Trigonal Ta4Co3IrGe4 from first principles

This crystal was derived from TaCoGe (F-43m) by rearranging the Ge and Ta atoms into a pattern of space group P-43m, then replacing 25% of the Co by Ir in an ordered pattern.

How was it computed?
VASP relaxed the cell in r2SCAN, with PBE PAW potentials (Co, Ge_d, Ta_pv, Ir), a 500 eV cutoff, Gaussian smearing of 0.1 eV. That geometry also served for the hybrid HSE06 (VASP). A copy was also relaxed with PBEsol (VASP).

Computing times, on virtual CPUs of a shared Intel Xeon server
Method | k-points | One run
r2SCAN (VASP) | 6×6×6 | not given
r2SCAN (GPAW) | 6×6×6 | 3.1 min on 8 CPUs
PBEsol (VASP) | 6×6×6 | not given
HSE06 (VASP) | 6×6×6 | not given
PBEsol+DMFT (w2dynamics) | 6×6×6 | not given
One run is the wall time to compute the 12-atom cell from scratch, at fixed geometry with those k-points, plus any analysis of its bands, orbitals and charges, which differs between methods. HSE06 (VASP) takes its exact exchange from every second k-point along each axis. DMFT's k-points and times are for primitive cells, which can have fewer atoms, and one run covers its bands and all the iterations of its loop.

The properties listed below are for a state with no moment on Co. HSE06 tends to make a metal's bands too wide and its moments too large, so a GGA is often nearer to measurement. The density of states is a broadened average over interpolated bands, and can be 20% or more from the value at the Fermi level itself. A review of the runs doubts the density of states, as the average over energy may be far from the value at the Fermi level itself, and can even change the other way.

Where are the atoms?
The crystal is trigonal (R3m). Its primitive cell in extended XYZ format, in Å:
12
Lattice="-0.0172 0.0172 5.8532 5.8532 0.0172 -0.0172 0.0172 5.8532 0.0172" pbc="T T T"
Ir 4.397 4.408 4.397
Co 1.399 1.536 4.48
Co 4.48 1.536 1.399
Co 1.416 4.308 1.416
Ge 2.898 2.86 2.898
Ge 0.075 0.037 2.898
Ge 2.898 0.037 0.075
Ge 2.863 0.072 2.863
Ta 0.019 2.916 0.019
Ta 0.033 0.035 0.033
Ta 2.9 2.902 0.033
Ta 0.033 2.902 2.9

What does the calculation predict?
Property | Method and value
Formation energy (eV/atom) | r2SCAN gives −0.137, PBEsol gives −0.178
Volume per atom (Å³) | r2SCAN gives 16.71, PBEsol gives 16.49
Density of states within 0.4 eV of E_F (states/eV per atom) | r2SCAN gives 0.43, HSE06 gives 0.30, PBEsol gives 0.55

It has no band gap in r2SCAN, and the states at the Fermi level are mainly Ta d and Co d. It has none in HSE06 either. Dynamical mean-field theory (PBEsol+DMFT in w2dynamics; U = 7.3 eV and J = 0.88 eV on Co d) describes the paramagnet at 600 K. Such results depend on U and J. The paramagnet is a Fermi liquid. It has a mass enhancement of 1.1 and no large unscreened d moment.

What is known of its stability?
At 0 K, the machine-learned potential MACE-MPA-0 finds no imaginary vibration at the zone centre. Its r2SCAN energy of mixing from TaCoGe and TaIrGe in the P-43m structure is +15 meV/atom.